Relaxed structures: ScNiSb

The amount of Ag in ScNiSb was varied, by putting it in place of one Ni atom in cells of 24 and 12 atoms. In each cell the atoms and the lattice relaxed.

ScNiSb (F-43m), relaxed in PBEsol+U (VASP):
{"group": "F-43m", "cell": {"a": 5.981}, "sites": [["Ni", "4d", 0.25, 0.25, 0.75], ["Sb", "4a", 0, 0, 0], ["Sc", "4b", 0, 0, 0.5]]}

Ag substituting for Ni in ScNiSb (F-43m), 12.5% Ag, spin-polarized, relaxed in r2SCAN (VASP):
{"group": "F-43m", "cell": {"a": 12.271}, "sites": [["Ag", "4a", 0, 0, 0], ["Ni", "4b", 0, 0, 0.5], ["Ni", "24g", 0.0009, 0.25, 0.75], ["Sb", "16e", 0.1244, 0.1244, 0.6244], ["Sb", "16e", 0.1298, 0.1298, 0.1298], ["Sc", "16e", 0.1241, 0.1241, 0.3759], ["Sc", "16e", 0.13, 0.13, 0.87]]}

Ag substituting for Ni in ScNiSb (F-43m), 12.5% Ag, spin-polarized, relaxed in PBEsol (Quantum ESPRESSO):
{"group": "F-43m", "cell": {"a": 12.167}, "sites": [["Ag", "4a", 0, 0, 0], ["Ni", "4b", 0, 0, 0.5], ["Ni", "24g", 0.0009, 0.25, 0.75], ["Sb", "16e", 0.1244, 0.1244, 0.6244], ["Sb", "16e", 0.1298, 0.1298, 0.1298], ["Sc", "16e", 0.1241, 0.1241, 0.3759], ["Sc", "16e", 0.1298, 0.1298, 0.8702]]}

Ag substituting for Ni in ScNiSb (F-43m), 12.5% Ag, spin-polarized, relaxed in PBEsol+U (VASP):
{"group": "F-43m", "cell": {"a": 12.073}, "sites": [["Ag", "4a", 0, 0, 0], ["Ni", "4b", 0, 0, 0.5], ["Ni", "24g", 0.0006, 0.25, 0.75], ["Sb", "16e", 0.1244, 0.1244, 0.6244], ["Sb", "16e", 0.1304, 0.1304, 0.1304], ["Sc", "16e", 0.1239, 0.1239, 0.3761], ["Sc", "16e", 0.1303, 0.1303, 0.8697]]}

Ag substituting for Ni in ScNiSb (F-43m), 12.5% Ag, spin-polarized, relaxed in LDA (CP2K):
{"group": "F-43m", "cell": {"a": 12.038}, "sites": [["Ag", "4a", 0, 0, 0], ["Ni", "4b", 0, 0, 0.5], ["Ni", "24g", 0.0012, 0.25, 0.75], ["Sb", "16e", 0.1244, 0.1244, 0.6244], ["Sb", "16e", 0.1299, 0.1299, 0.1299], ["Sc", "16e", 0.124, 0.124, 0.376], ["Sc", "16e", 0.13, 0.13, 0.87]]}

Ag substituting for Ni in ScNiSb (F-43m), 25% Ag, relaxed in r2SCAN (VASP):
{"group": "P-43m", "cell": {"a": 6.192}, "sites": [["Ag", "1b", 0.5, 0.5, 0.5], ["Ni", "3d", 0, 0, 0.5], ["Sb", "4e", 0.242, 0.242, 0.758], ["Sc", "4e", 0.2413, 0.2413, 0.2413]]}

Ag substituting for Ni in ScNiSb (F-43m), 25% Ag, relaxed in PBEsol (Quantum ESPRESSO):
{"group": "P-43m", "cell": {"a": 6.135}, "sites": [["Ag", "1b", 0.5, 0.5, 0.5], ["Ni", "3d", 0, 0, 0.5], ["Sb", "4e", 0.2419, 0.2419, 0.7581], ["Sc", "4e", 0.2416, 0.2416, 0.2416]]}

Ag substituting for Ni in ScNiSb (F-43m), 25% Ag, relaxed in PBEsol+U (VASP):
{"group": "P-43m", "cell": {"a": 6.098}, "sites": [["Ag", "1b", 0.5, 0.5, 0.5], ["Ni", "3d", 0, 0, 0.5], ["Sb", "4e", 0.241, 0.241, 0.759], ["Sc", "4e", 0.2411, 0.2411, 0.2411]]}

Ag substituting for Ni in ScNiSb (F-43m), 25% Ag, relaxed in LDA (CP2K):
{"group": "P-43m", "cell": {"a": 6.074}, "sites": [["Ag", "1b", 0.5, 0.5, 0.5], ["Ni", "3d", 0, 0, 0.5], ["Sb", "4e", 0.2418, 0.2418, 0.7582], ["Sc", "4e", 0.2414, 0.2414, 0.2414]]}
